Relaxed structures from a DFT study of K on W's site in WSe2 (P63/mmc)

They can include metastable forms and reference structures, such as a clean host or a free molecule. Learned potentials proposed many of the starting structures, and made any amorphous part.

A periodic cell (KSe36W17, charge -3, atomic moments summing to 1.7 μB), relaxed in r2SCAN+rVV10:
54
Lattice="9.9001 0 0 4.95 8.5737 0 0 0 13.1509" pbc="T T T"
Se 1.862 0.825 1.519
Se 8.072 0.853 1.534
Se 9.897 4.071 1.519
Se 4.967 0.928 1.553
Se 8.283 6.693 1.583
Se 11.535 6.707 1.56
Se 3.244 3.778 1.683
Se 6.625 3.799 1.662
Se 4.951 6.692 1.661
W 3.405 1.79 3.285
W 6.505 1.836 3.282
K 9.923 1.924 3.283
W 4.938 4.755 3.284
W 8.255 4.881 3.285
W 11.505 4.912 3.283
W 6.694 7.565 3.283
W 9.914 7.635 3.284
W 13.103 7.571 3.286
Se 3.244 3.78 4.885
Se 6.626 3.798 4.903
Se 4.952 6.691 4.91
Se 1.863 0.825 5.047
Se 8.074 0.85 5.034
Se 4.971 0.925 5.016
Se 8.283 6.693 4.985
Se 11.535 6.702 5.009
Se 9.895 4.068 5.05
Se 3.299 1.904 8.193
Se 6.599 1.902 8.193
Se 9.899 1.905 8.193
Se 4.948 4.763 8.19
Se 8.247 4.761 8.192
Se 11.548 4.762 8.19
Se 6.596 7.62 8.193
Se 9.897 7.622 8.197
Se 13.198 7.624 8.188
W 1.656 0.955 9.86
W 4.954 0.961 9.862
W 8.255 0.957 9.86
W 3.306 3.815 9.86
W 6.601 3.813 9.86
W 9.904 3.818 9.86
W 4.952 6.67 9.859
W 8.249 6.67 9.86
W 11.558 6.67 9.858
Se 3.297 1.903 11.53
Se 6.602 1.901 11.532
Se 9.899 1.905 11.527
Se 4.949 4.761 11.53
Se 8.247 4.76 11.526
Se 11.55 4.762 11.526
Se 6.596 7.619 11.528
Se 9.899 7.617 11.523
Se 13.198 7.622 11.527

A periodic cell (KSe36W17, charge -1), relaxed in r2SCAN+rVV10:
54
Lattice="9.9001 0 0 4.95 8.5737 0 0 0 13.1509" pbc="T T T"
Se 1.904 0.787 1.519
Se 9.892 4.129 1.52
Se 4.984 0.936 1.563
Se 8.082 0.853 1.554
Se 8.312 6.704 1.579
Se 11.551 6.717 1.568
Se 3.21 3.759 1.701
Se 6.628 3.804 1.667
Se 4.955 6.681 1.661
K 9.974 1.959 3.232
W 3.418 1.76 3.302
W 6.529 1.841 3.292
W 4.935 4.748 3.293
W 8.241 4.911 3.29
W 11.488 4.939 3.298
W 6.714 7.538 3.279
W 9.938 7.648 3.295
W 13.121 7.586 3.29
Se 3.22 3.765 4.894
Se 6.629 3.805 4.915
Se 4.961 6.687 4.915
Se 1.875 0.812 5.029
Se 4.995 0.934 5.029
Se 8.119 0.873 4.997
Se 9.894 4.088 5.042
Se 8.301 6.705 5.008
Se 11.557 6.719 5.023
Se 3.311 1.911 8.199
Se 6.613 1.911 8.199
Se 9.913 1.911 8.196
Se 4.958 4.768 8.194
Se 8.257 4.769 8.199
Se 11.561 4.769 8.197
Se 6.609 7.626 8.201
Se 9.911 7.629 8.203
Se 13.212 7.63 8.197
W 1.666 0.962 9.864
W 4.966 0.967 9.863
W 8.267 0.964 9.863
W 3.316 3.82 9.861
W 6.611 3.82 9.863
W 9.915 3.823 9.862
W 4.963 6.675 9.861
W 8.262 6.677 9.862
W 11.569 6.677 9.861
Se 3.312 1.912 11.527
Se 6.612 1.911 11.527
Se 9.912 1.913 11.531
Se 4.958 4.767 11.53
Se 8.257 4.769 11.523
Se 11.564 4.77 11.525
Se 6.608 7.623 11.526
Se 9.913 7.626 11.522
Se 13.213 7.627 11.525

A periodic cell (KSe36W17, charge -1, atomic moments summing to 1.7 μB), relaxed in r2SCAN+rVV10:
54
Lattice="9.9001 0 0 4.95 8.5737 0 0 0 13.1509" pbc="T T T"
Se 1.852 0.822 1.539
Se 8.049 0.835 1.537
Se 9.887 4.06 1.544
Se 4.946 0.935 1.595
Se 8.286 6.691 1.562
Se 11.527 6.678 1.589
Se 3.287 3.806 1.659
Se 6.637 3.799 1.659
Se 4.955 6.711 1.659
W 3.354 1.845 3.283
W 6.529 1.841 3.285
K 9.901 1.908 3.294
W 4.96 4.77 3.284
W 11.524 4.846 3.286
W 8.269 4.89 3.287
W 6.721 7.573 3.282
W 9.892 7.613 3.284
W 13.101 7.588 3.282
Se 3.288 3.805 4.91
Se 6.635 3.798 4.911
Se 4.956 6.712 4.907
Se 1.86 0.816 5.029
Se 8.043 0.831 5.035
Se 4.946 0.932 4.972
Se 9.889 4.063 5.033
Se 8.287 6.691 5.005
Se 11.529 6.678 4.979
Se 3.299 1.904 8.197
Se 6.598 1.903 8.197
Se 9.9 1.903 8.196
Se 4.948 4.762 8.196
Se 8.247 4.762 8.196
Se 11.549 4.762 8.194
Se 6.598 7.62 8.198
Se 9.898 7.621 8.2
Se 13.198 7.621 8.196
W 1.656 0.957 9.861
W 4.954 0.961 9.86
W 8.254 0.957 9.859
W 3.305 3.815 9.859
W 6.604 3.814 9.859
W 9.905 3.817 9.857
W 4.954 6.672 9.859
W 8.252 6.671 9.859
W 11.558 6.671 9.859
Se 3.298 1.904 11.524
Se 6.599 1.903 11.523
Se 9.898 1.905 11.522
Se 4.949 4.761 11.522
Se 8.249 4.761 11.52
Se 11.549 4.762 11.521
Se 6.598 7.619 11.523
Se 9.899 7.619 11.518
Se 13.198 7.62 11.522

A periodic cell (KSe36W17, charge +1), relaxed in r2SCAN+rVV10:
54
Lattice="9.9001 0 0 4.95 8.5737 0 0 0 13.1509" pbc="T T T"
Se 2.075 0.699 1.478
Se 7.863 0.729 1.475
Se 9.881 4.297 1.483
Se 4.972 0.924 1.606
Se 8.297 6.707 1.609
Se 11.525 6.698 1.603
Se 3.247 3.778 1.708
Se 6.622 3.782 1.716
Se 4.942 6.703 1.714
K 9.916 1.91 2.749
W 8.238 4.893 3.336
W 11.522 4.905 3.346
W 6.71 7.543 3.342
W 9.912 7.628 3.336
W 13.079 7.566 3.34
W 3.406 1.813 3.351
W 6.496 1.827 3.357
W 4.934 4.752 3.354
Se 1.727 0.896 4.937
Se 8.21 0.929 4.913
Se 9.896 3.907 4.936
Se 3.24 3.782 4.968
Se 6.635 3.793 4.979
Se 4.948 6.705 4.977
Se 4.955 0.921 5.081
Se 8.287 6.684 5.071
Se 11.532 6.695 5.078
Se 3.297 1.902 8.204
Se 6.604 1.899 8.201
Se 9.899 1.906 8.208
Se 4.946 4.76 8.194
Se 8.254 4.757 8.199
Se 11.544 4.758 8.202
Se 6.6 7.626 8.202
Se 9.899 7.622 8.208
Se 13.197 7.625 8.2
W 1.651 0.959 9.869
W 4.956 0.962 9.861
W 8.257 0.955 9.868
W 3.305 3.815 9.859
W 6.6 3.814 9.854
W 9.903 3.817 9.869
W 4.952 6.671 9.853
W 8.253 6.667 9.857
W 11.553 6.67 9.86
Se 3.303 1.91 11.523
Se 6.598 1.911 11.52
Se 9.899 1.906 11.539
Se 4.949 4.764 11.521
Se 8.239 4.763 11.519
Se 11.554 4.765 11.521
Se 6.595 7.612 11.516
Se 9.897 7.618 11.519
Se 13.201 7.613 11.519

A periodic cell (KSe36W17, charge +1, atomic moments summing to 1.6 μB), relaxed in r2SCAN+rVV10:
54
Lattice="9.9001 0 0 4.95 8.5737 0 0 0 13.1509" pbc="T T T"
Se 1.888 0.769 1.541
Se 8.095 0.848 1.547
Se 9.847 4.131 1.549
Se 8.302 6.712 1.508
Se 4.994 0.926 1.569
Se 4.95 6.681 1.648
Se 11.527 6.702 1.565
Se 3.227 3.77 1.675
Se 6.619 3.792 1.662
W 3.397 1.773 3.275
W 6.528 1.836 3.305
K 9.965 1.956 3.284
W 4.937 4.752 3.285
W 8.204 4.942 3.287
W 11.488 4.915 3.294
W 6.727 7.493 3.284
W 9.906 7.628 3.285
W 13.106 7.589 3.266
Se 3.227 3.768 4.894
Se 6.615 3.803 4.923
Se 4.942 6.69 4.909
Se 1.885 0.754 5.016
Se 4.963 0.921 5.005
Se 8.083 0.866 5.022
Se 9.863 4.123 5.035
Se 11.545 6.723 5.002
Se 8.31 6.698 5.062
Se 3.298 1.903 8.199
Se 6.598 1.903 8.199
Se 9.899 1.903 8.193
Se 4.944 4.76 8.196
Se 8.247 4.76 8.203
Se 11.546 4.761 8.198
Se 6.595 7.618 8.202
Se 9.9 7.623 8.206
Se 13.202 7.62 8.198
W 1.651 0.957 9.859
W 4.954 0.96 9.86
W 8.255 0.957 9.859
W 3.302 3.813 9.859
W 6.599 3.814 9.857
W 9.903 3.812 9.858
W 4.951 6.668 9.86
W 8.251 6.671 9.859
W 11.558 6.671 9.858
Se 3.296 1.902 11.52
Se 6.601 1.906 11.52
Se 9.898 1.905 11.525
Se 4.945 4.759 11.522
Se 8.245 4.76 11.515
Se 11.548 4.762 11.518
Se 6.596 7.619 11.515
Se 9.902 7.62 11.513
Se 13.199 7.62 11.519

A periodic cell (KSe36W17, charge -2, atomic moments summing to 0.9 μB), relaxed in r2SCAN+rVV10:
54
Lattice="9.9001 0 0 4.95 8.5737 0 0 0 13.1509" pbc="T T T"
Se 1.867 0.809 1.532
Se 9.886 4.082 1.536
Se 8.061 0.843 1.555
Se 4.958 0.935 1.573
Se 8.293 6.695 1.569
Se 11.533 6.692 1.574
Se 3.254 3.785 1.678
Se 6.63 3.8 1.66
Se 4.952 6.696 1.655
W 3.379 1.805 3.285
W 6.518 1.845 3.285
K 9.924 1.924 3.283
W 4.948 4.763 3.284
W 8.249 4.9 3.288
W 11.504 4.888 3.285
W 6.709 7.55 3.28
W 9.905 7.626 3.284
W 13.111 7.574 3.283
Se 3.254 3.786 4.892
Se 6.628 3.799 4.91
Se 4.955 6.697 4.912
Se 1.869 0.809 5.031
Se 8.063 0.842 5.013
Se 4.959 0.933 4.996
Se 9.886 4.079 5.038
Se 8.29 6.698 5
Se 11.535 6.691 4.995
Se 3.299 1.904 8.195
Se 6.598 1.903 8.195
Se 9.899 1.904 8.195
Se 4.947 4.762 8.194
Se 8.247 4.762 8.193
Se 11.548 4.762 8.192
Se 6.597 7.62 8.196
Se 9.898 7.622 8.199
Se 13.197 7.622 8.193
W 1.657 0.956 9.861
W 4.953 0.961 9.861
W 8.254 0.956 9.86
W 3.304 3.814 9.86
W 6.603 3.814 9.86
W 9.904 3.818 9.858
W 4.953 6.672 9.859
W 8.25 6.67 9.859
W 11.558 6.669 9.859
Se 3.298 1.903 11.528
Se 6.6 1.901 11.527
Se 9.898 1.905 11.524
Se 4.948 4.761 11.525
Se 8.248 4.761 11.523
Se 11.549 4.762 11.524
Se 6.598 7.619 11.526
Se 9.9 7.618 11.521
Se 13.198 7.62 11.524

A periodic cell (KSe36W17, charge -2, atomic moments summing to 2.5 μB), relaxed in r2SCAN+rVV10:
54
Lattice="9.9001 0 0 4.95 8.5737 0 0 0 13.1509" pbc="T T T"
Se 1.849 0.832 1.523
Se 8.064 0.846 1.518
Se 9.894 4.055 1.527
Se 4.96 0.93 1.581
Se 8.279 6.691 1.58
Se 11.534 6.696 1.581
Se 3.269 3.795 1.667
Se 6.63 3.799 1.661
Se 4.952 6.701 1.663
W 3.371 1.821 3.284
W 6.524 1.836 3.283
K 9.903 1.91 3.284
W 4.948 4.761 3.284
W 8.27 4.872 3.285
W 11.514 4.869 3.285
W 6.702 7.583 3.285
W 9.904 7.624 3.285
W 13.102 7.588 3.286
Se 3.27 3.795 4.902
Se 6.63 3.798 4.906
Se 4.953 6.701 4.908
Se 1.85 0.829 5.043
Se 4.962 0.928 4.988
Se 9.895 4.051 5.045
Se 8.281 6.689 4.989
Se 11.534 6.693 4.989
Se 8.066 0.845 5.05
Se 3.299 1.904 8.195
Se 6.6 1.903 8.195
Se 9.9 1.904 8.194
Se 4.948 4.762 8.193
Se 8.247 4.761 8.194
Se 11.549 4.762 8.193
Se 6.597 7.621 8.196
Se 9.897 7.62 8.199
Se 13.199 7.623 8.193
W 1.656 0.956 9.86
W 4.955 0.96 9.86
W 8.255 0.957 9.859
W 3.306 3.815 9.859
W 6.602 3.814 9.859
W 9.905 3.817 9.859
W 4.953 6.671 9.86
W 8.25 6.67 9.859
W 11.558 6.671 9.858
Se 3.298 1.904 11.527
Se 6.601 1.903 11.527
Se 9.899 1.905 11.525
Se 4.949 4.761 11.526
Se 8.248 4.761 11.523
Se 11.549 4.762 11.523
Se 6.597 7.62 11.525
Se 9.898 7.618 11.52
Se 13.199 7.622 11.524

A periodic cell (KSe36W17, atomic moments summing to 0.8 μB), relaxed in r2SCAN+rVV10:
54
Lattice="9.9001 0 0 4.95 8.5737 0 0 0 13.1509" pbc="T T T"
Se 1.97 0.738 1.481
Se 7.957 0.78 1.482
Se 9.878 4.207 1.48
Se 4.96 0.928 1.623
Se 8.293 6.697 1.607
Se 11.53 6.696 1.621
Se 3.229 3.768 1.709
Se 6.627 3.787 1.693
Se 4.943 6.688 1.688
K 9.931 1.932 2.958
W 3.381 1.792 3.339
W 6.528 1.822 3.328
W 4.934 4.745 3.323
W 8.253 4.9 3.307
W 11.496 4.894 3.331
W 6.712 7.552 3.3
W 9.907 7.627 3.33
W 13.097 7.591 3.317
Se 3.244 3.782 4.945
Se 6.63 3.797 4.945
Se 4.952 6.691 4.941
Se 1.767 0.867 4.981
Se 4.97 0.93 5.047
Se 8.183 0.91 4.965
Se 9.887 3.97 4.988
Se 11.543 6.699 5.045
Se 8.271 6.687 5.051
Se 3.296 1.901 8.202
Se 6.603 1.901 8.201
Se 9.9 1.905 8.205
Se 4.947 4.761 8.192
Se 8.251 4.76 8.2
Se 11.545 4.76 8.2
Se 6.598 7.624 8.203
Se 9.898 7.62 8.206
Se 13.199 7.625 8.2
W 1.652 0.957 9.87
W 4.954 0.959 9.861
W 8.257 0.957 9.868
W 3.304 3.814 9.857
W 6.6 3.814 9.856
W 9.903 3.815 9.867
W 4.952 6.668 9.857
W 8.25 6.669 9.861
W 11.555 6.67 9.86
Se 3.303 1.909 11.524
Se 6.597 1.909 11.522
Se 9.899 1.906 11.539
Se 4.947 4.761 11.525
Se 8.24 4.763 11.52
Se 11.556 4.764 11.522
Se 6.595 7.612 11.522
Se 9.899 7.619 11.522
Se 13.202 7.614 11.521

A periodic cell (KSe36W17, atomic moments summing to 2.4 μB), relaxed in r2SCAN+rVV10:
54
Lattice="9.9001 0 0 4.95 8.5737 0 0 0 13.1509" pbc="T T T"
Se 1.915 0.764 1.542
Se 8.04 0.824 1.531
Se 9.869 4.15 1.547
Se 8.313 6.705 1.533
Se 4.966 0.929 1.603
Se 11.53 6.687 1.595
Se 3.292 3.807 1.671
Se 6.638 3.8 1.673
Se 4.961 6.707 1.67
K 9.944 1.935 3.2
W 3.378 1.847 3.297
W 6.534 1.845 3.304
W 4.967 4.772 3.3
W 8.243 4.922 3.303
W 11.54 4.862 3.303
W 6.738 7.533 3.297
W 9.896 7.613 3.298
W 13.109 7.588 3.292
Se 3.295 3.807 4.927
Se 6.638 3.803 4.932
Se 4.962 6.712 4.924
Se 1.855 0.802 5
Se 4.96 0.93 4.996
Se 8.099 0.864 5.007
Se 9.877 4.067 5.007
Se 11.539 6.694 5.004
Se 8.31 6.704 5.059
Se 3.309 1.91 8.2
Se 6.612 1.909 8.198
Se 9.91 1.91 8.199
Se 4.96 4.769 8.197
Se 8.262 4.768 8.201
Se 11.558 4.767 8.199
Se 6.609 7.629 8.202
Se 9.912 7.63 8.204
Se 13.212 7.629 8.197
W 1.667 0.966 9.863
W 4.968 0.969 9.861
W 8.267 0.964 9.861
W 3.317 3.822 9.859
W 6.615 3.821 9.858
W 9.918 3.821 9.861
W 4.966 6.678 9.859
W 8.266 6.68 9.859
W 11.572 6.679 9.858
Se 3.31 1.911 11.522
Se 6.611 1.912 11.523
Se 9.909 1.911 11.526
Se 4.961 4.768 11.521
Se 8.258 4.768 11.518
Se 11.562 4.769 11.52
Se 6.61 7.626 11.519
Se 9.914 7.627 11.517
Se 13.211 7.626 11.521

A periodic cell (KSe36W17, charge -5), relaxed in r2SCAN+rVV10:
54
Lattice="9.9001 0 0 4.95 8.5737 0 0 0 13.1509" pbc="T T T"
Se 1.852 0.848 1.529
Se 8.076 0.855 1.512
Se 9.909 4.051 1.527
Se 4.976 0.933 1.553
Se 8.285 6.699 1.588
Se 11.551 6.711 1.564
Se 3.271 3.794 1.679
Se 6.634 3.81 1.656
Se 4.967 6.696 1.667
W 3.414 1.807 3.286
W 6.507 1.847 3.28
K 9.903 1.908 3.29
W 4.958 4.765 3.287
W 8.278 4.881 3.28
W 11.523 4.909 3.287
W 6.704 7.582 3.294
W 9.922 7.638 3.287
W 13.116 7.565 3.294
Se 3.272 3.794 4.893
Se 6.641 3.807 4.902
Se 4.967 6.688 4.924
Se 1.855 0.846 5.05
Se 4.981 0.933 5.016
Se 9.912 4.047 5.045
Se 8.289 6.694 4.987
Se 11.547 6.705 5.013
Se 8.079 0.85 5.063
Se 3.313 1.912 8.188
Se 6.615 1.908 8.187
Se 9.916 1.916 8.2
Se 4.964 4.772 8.18
Se 8.254 4.77 8.187
Se 11.565 4.771 8.185
Se 6.607 7.619 8.186
Se 9.914 7.63 8.194
Se 13.21 7.633 8.18
W 1.68 0.952 9.861
W 4.966 0.973 9.863
W 8.264 0.962 9.862
W 3.322 3.823 9.863
W 6.609 3.817 9.862
W 9.915 3.841 9.864
W 4.961 6.675 9.863
W 8.259 6.675 9.863
W 11.574 6.673 9.862
Se 3.313 1.912 11.541
Se 6.616 1.907 11.545
Se 9.917 1.915 11.524
Se 4.965 4.772 11.546
Se 8.251 4.77 11.537
Se 11.565 4.772 11.536
Se 6.608 7.623 11.539
Se 9.914 7.63 11.532
Se 13.21 7.633 11.537

A periodic cell (KSe36W17, charge -4, atomic moments summing to 0.8 μB), relaxed in r2SCAN+rVV10:
54
Lattice="9.9001 0 0 4.95 8.5737 0 0 0 13.1509" pbc="T T T"
Se 1.853 0.83 1.531
Se 8.075 0.857 1.541
Se 9.888 4.028 1.53
Se 11.523 6.693 1.547
Se 4.968 0.93 1.571
Se 6.597 3.814 1.646
Se 8.282 6.671 1.578
Se 3.247 3.79 1.681
Se 4.946 6.716 1.672
W 3.392 1.811 3.287
W 6.511 1.87 3.281
K 9.921 1.901 3.316
W 4.933 4.772 3.286
W 8.236 4.857 3.283
W 11.495 4.909 3.284
W 6.717 7.57 3.288
W 9.913 7.607 3.284
W 13.064 7.563 3.29
Se 3.245 3.789 4.89
Se 6.601 3.812 4.915
Se 4.947 6.712 4.908
Se 8.058 0.84 5.046
Se 4.973 0.926 4.995
Se 8.284 6.669 4.988
Se 11.52 6.688 5.023
Se 1.877 0.817 5.063
Se 9.887 4.048 5.058
Se 3.301 1.905 8.188
Se 6.6 1.9 8.188
Se 9.901 1.905 8.19
Se 4.95 4.765 8.181
Se 8.244 4.761 8.185
Se 11.549 4.761 8.182
Se 6.595 7.615 8.185
Se 9.9 7.622 8.192
Se 13.197 7.624 8.181
W 1.66 0.949 9.855
W 4.956 0.962 9.86
W 8.254 0.956 9.857
W 3.305 3.818 9.858
W 6.599 3.81 9.857
W 9.903 3.821 9.857
W 4.951 6.67 9.857
W 8.247 6.668 9.857
W 11.559 6.665 9.856
Se 3.298 1.903 11.528
Se 6.605 1.899 11.534
Se 9.902 1.904 11.522
Se 4.951 4.762 11.533
Se 8.242 4.76 11.527
Se 11.548 4.762 11.529
Se 6.597 7.618 11.53
Se 9.9 7.617 11.523
Se 13.197 7.622 11.527

A periodic cell (KSe36W17, charge +1), relaxed in r2SCAN+rVV10:
54
Lattice="9.9001 0 0 4.95 8.5737 0 0 0 13.1509" pbc="T T T"
Se 8.35 6.733 1.412
Se 2.087 0.453 1.487
Se 7.954 0.772 1.485
Se 9.688 4.436 1.49
Se 4.978 0.922 1.633
Se 11.539 6.698 1.638
Se 6.522 3.774 1.701
Se 4.886 6.6 1.699
Se 3.1 3.687 1.756
K 10.059 1.994 2.696
W 6.536 1.843 3.33
W 6.674 7.357 3.346
W 9.893 7.612 3.344
W 13.126 7.58 3.326
W 3.381 1.707 3.384
W 4.857 4.696 3.358
W 8.071 4.947 3.351
W 11.421 4.919 3.384
Se 1.72 0.793 4.921
Se 8.304 0.973 4.87
Se 9.806 3.942 4.934
Se 3.152 3.72 4.979
Se 6.562 3.77 4.992
Se 4.904 6.638 4.99
Se 5.004 0.905 5.067
Se 8.283 6.679 5.141
Se 11.542 6.727 5.064
Se 3.307 1.897 8.198
Se 6.617 1.896 8.198
Se 9.912 1.901 8.203
Se 4.952 4.752 8.191
Se 8.261 4.751 8.2
Se 11.556 4.756 8.199
Se 6.607 7.621 8.201
Se 9.917 7.621 8.205
Se 13.21 7.624 8.198
W 1.663 0.955 9.866
W 4.967 0.959 9.859
W 8.269 0.955 9.869
W 3.313 3.807 9.858
W 6.606 3.807 9.853
W 9.915 3.809 9.866
W 4.961 6.66 9.852
W 8.265 6.666 9.852
W 11.571 6.666 9.858
Se 3.314 1.901 11.522
Se 6.609 1.906 11.522
Se 9.914 1.903 11.539
Se 4.956 4.754 11.521
Se 8.248 4.758 11.508
Se 11.564 4.76 11.522
Se 6.604 7.604 11.506
Se 9.915 7.617 11.512
Se 13.216 7.61 11.519

A periodic cell (KSe76W37, charge -3, atomic moments summing to 1.7 μB), relaxed in r2SCAN+rVV10:
114
Lattice="-11.5501 -8.5737 0 -13.2001 5.7158 0 -6.6001 0 -13.1509" pbc="T T T"
Se -18.166 -4.464 -11.61
Se -29.443 -2.069 -11.62
Se -26.296 -1.969 -11.555
Se -16.509 -1.789 -11.559
Se -8.489 0.809 -11.585
Se -24.706 -4.795 -11.533
Se -21.412 -4.797 -11.491
Se -14.953 -4.823 -11.464
Se -13.26 -1.957 -11.533
Se -10.005 -1.978 -11.541
Se -23.067 -1.922 -11.529
Se -19.827 -1.798 -11.537
Se -24.805 0.91 -11.531
Se -14.862 0.948 -11.542
Se -11.647 0.898 -11.541
Se -21.485 0.99 -11.533
Se -18.179 1.008 -11.53
Se -16.426 3.748 -11.547
Se -19.821 3.866 -11.488
W -14.712 -6.809 -9.863
K -18.117 -6.66 -9.863
W -26.34 -3.853 -9.863
W -13.253 -3.855 -9.863
W -23.071 -3.832 -9.864
W -19.825 -3.665 -9.864
W -16.556 -3.621 -9.863
W -24.715 -0.991 -9.863
W -11.632 -1.005 -9.863
W -8.402 -1.029 -9.864
W -21.464 -0.895 -9.863
W -18.159 -0.879 -9.863
W -14.867 -0.929 -9.863
W -10.029 1.823 -9.864
W -23.175 1.868 -9.863
W -19.835 1.945 -9.863
W -16.483 1.889 -9.863
W -13.236 1.876 -9.863
W -18.03 4.668 -9.864
Se -14.952 -4.823 -8.262
Se -21.412 -4.797 -8.236
Se -11.605 -4.806 -8.196
Se -26.295 -1.969 -8.171
Se -13.26 -1.957 -8.193
Se -10.004 -1.978 -8.186
Se -23.067 -1.922 -8.198
Se -19.827 -1.798 -8.19
Se -16.509 -1.789 -8.167
Se -14.862 0.948 -8.184
Se -11.646 0.898 -8.187
Se -21.484 0.99 -8.194
Se -18.179 1.009 -8.197
Se -16.426 3.749 -8.179
Se -13.156 3.779 -8.194
Se -19.821 3.867 -8.239
Se -16.243 -7.785 -8.107
Se -18.165 -4.464 -8.117
Se -8.488 0.81 -8.142
Se -18.148 -6.668 -4.969
Se -14.845 -6.668 -4.955
Se -23.1 -3.807 -4.95
Se -19.805 -3.809 -4.957
Se -16.496 -3.809 -4.959
Se -13.199 -3.814 -4.951
Se -18.151 -0.952 -4.954
Se -14.848 -0.952 -4.951
Se -11.55 -0.954 -4.954
Se -8.249 -0.956 -4.959
Se -4.95 -0.955 -4.958
Se -19.801 1.906 -4.955
Se -16.5 1.906 -4.951
Se -13.201 1.908 -4.953
Se -9.902 1.909 -4.959
Se -11.548 -6.668 -4.94
Se -9.903 -3.813 -4.948
Se -21.453 -0.954 -4.949
Se -14.85 4.766 -4.949
W -13.201 -7.62 -3.278
W -21.452 -4.762 -3.286
W -18.149 -4.761 -3.299
W -14.85 -4.763 -3.287
W -11.551 -4.762 -3.277
W -8.249 -4.763 -3.288
W -23.098 -1.906 -3.276
W -19.801 -1.905 -3.288
W -16.499 -1.907 -3.29
W -13.199 -1.907 -3.286
W -9.899 -1.905 -3.288
W -6.599 -1.906 -3.288
W -18.151 0.954 -3.288
W -14.849 0.955 -3.287
W -11.55 0.954 -3.29
W -8.249 0.953 -3.3
W -4.948 0.953 -3.296
W -16.5 3.812 -3.287
W -13.199 3.811 -3.287
Se -14.855 -6.667 -1.62
Se -11.55 -6.668 -1.606
Se -23.1 -3.814 -1.616
Se -19.798 -3.812 -1.626
Se -16.502 -3.812 -1.624
Se -13.203 -3.809 -1.616
Se -9.896 -3.808 -1.618
Se -6.601 -3.811 -1.621
Se -21.446 -0.951 -1.616
Se -18.148 -0.953 -1.625
Se -14.851 -0.952 -1.624
Se -11.549 -0.951 -1.623
Se -8.248 -0.949 -1.628
Se -4.95 -0.949 -1.623
Se -16.501 1.906 -1.623
Se -13.198 1.907 -1.62
Se -9.897 1.903 -1.628
Se -6.601 1.907 -1.634
Se -14.85 4.761 -1.617

A periodic cell (KSe76W37, charge -1), relaxed in r2SCAN+rVV10:
114
Lattice="-11.5501 -8.5737 0 -13.2001 5.7158 0 -6.6001 0 -13.1509" pbc="T T T"
Se -18.165 -4.409 -11.608
Se -29.397 -2.092 -11.609
Se -26.262 -1.971 -11.559
Se -16.495 -1.763 -11.565
Se -8.485 0.814 -11.581
Se -24.694 -4.793 -11.541
Se -21.402 -4.788 -11.5
Se -14.969 -4.834 -11.458
Se -13.252 -1.962 -11.538
Se -9.998 -1.98 -11.539
Se -23.057 -1.916 -11.532
Se -19.823 -1.773 -11.545
Se -24.805 0.916 -11.537
Se -14.848 0.948 -11.543
Se -11.646 0.898 -11.547
Se -21.483 0.996 -11.54
Se -18.175 1.015 -11.536
Se -16.403 3.736 -11.547
Se -19.806 3.861 -11.502
W -14.688 -6.836 -9.863
K -18.088 -6.634 -9.903
W -26.32 -3.852 -9.865
W -13.252 -3.855 -9.864
W -23.062 -3.83 -9.866
W -19.825 -3.639 -9.871
W -16.566 -3.588 -9.863
W -24.704 -0.979 -9.864
W -11.627 -1.002 -9.866
W -8.381 -1.013 -9.87
W -21.458 -0.886 -9.865
W -18.151 -0.866 -9.864
W -14.851 -0.932 -9.863
W -10.016 1.817 -9.87
W -23.168 1.865 -9.865
W -19.832 1.948 -9.866
W -16.478 1.883 -9.863
W -13.224 1.886 -9.865
W -18.023 4.656 -9.871
Se -14.965 -4.832 -8.268
Se -21.399 -4.79 -8.238
Se -11.603 -4.799 -8.192
Se -26.263 -1.972 -8.169
Se -13.249 -1.961 -8.191
Se -9.994 -1.976 -8.195
Se -23.056 -1.918 -8.198
Se -19.822 -1.78 -8.186
Se -16.496 -1.763 -8.162
Se -8.465 0.825 -8.174
Se -14.847 0.95 -8.184
Se -11.64 0.899 -8.186
Se -21.482 0.997 -8.191
Se -18.177 1.016 -8.193
Se -16.409 3.743 -8.184
Se -13.142 3.781 -8.19
Se -19.807 3.865 -8.236
Se -16.218 -7.792 -8.142
Se -18.163 -4.434 -8.142
Se -18.147 -6.668 -4.97
Se -14.84 -6.668 -4.954
Se -23.099 -3.806 -4.951
Se -19.803 -3.806 -4.958
Se -16.494 -3.807 -4.959
Se -13.197 -3.814 -4.951
Se -18.15 -0.951 -4.954
Se -14.847 -0.951 -4.952
Se -11.549 -0.953 -4.955
Se -8.249 -0.956 -4.961
Se -4.948 -0.956 -4.956
Se -19.801 1.906 -4.955
Se -16.5 1.906 -4.952
Se -13.2 1.908 -4.953
Se -9.903 1.908 -4.961
Se -11.546 -6.667 -4.939
Se -9.903 -3.812 -4.949
Se -21.453 -0.952 -4.949
Se -14.848 4.767 -4.948
W -13.199 -7.62 -3.278
W -21.449 -4.763 -3.291
W -18.148 -4.761 -3.301
W -14.849 -4.763 -3.29
W -11.55 -4.761 -3.278
W -8.249 -4.762 -3.288
W -23.097 -1.905 -3.277
W -19.799 -1.904 -3.29
W -16.498 -1.905 -3.291
W -13.199 -1.905 -3.289
W -9.898 -1.904 -3.291
W -6.599 -1.905 -3.291
W -18.151 0.954 -3.29
W -14.849 0.955 -3.289
W -11.549 0.954 -3.292
W -8.249 0.954 -3.302
W -4.948 0.953 -3.298
W -16.499 3.811 -3.288
W -13.199 3.811 -3.287
Se -14.856 -6.667 -1.623
Se -11.548 -6.668 -1.608
Se -23.097 -3.816 -1.621
Se -19.796 -3.812 -1.63
Se -16.501 -3.811 -1.629
Se -13.205 -3.807 -1.621
Se -9.895 -3.805 -1.621
Se -6.601 -3.81 -1.624
Se -18.147 -0.952 -1.627
Se -14.85 -0.951 -1.626
Se -11.549 -0.951 -1.627
Se -21.443 -0.949 -1.62
Se -8.247 -0.947 -1.632
Se -4.95 -0.949 -1.627
Se -16.501 1.905 -1.625
Se -13.198 1.907 -1.624
Se -9.896 1.903 -1.631
Se -6.6 1.907 -1.638
Se -14.85 4.76 -1.619
